Relaxed structures: Sr2ZrTiO6

The crystal structure of Sr2ZrTiO6 was changed from Amm2 to Cm, P4mm or I4/m. The composition was held, and the atoms and the lattice relaxed within each structure's symmetry.

Sr2ZrTiO6 (Amm2), started as Amm2, unstable to distortion according to a learned potential, relaxed in PBE (GPAW):
{"group": "Amm2", "cell": {"a": 8.017, "b": 5.789, "c": 5.86}, "sites": [["O", "4c", 0.2387, 0, 0.5261], ["O", "4d", 0, 0.2442, 0.2674], ["O", "4e", 0.5, 0.2422, 0.7711], ["Sr", "4c", 0.2389, 0, 0.976], ["Ti", "2a", 0, 0, 0.4725], ["Zr", "2b", 0.5, 0, 0.5043]]}
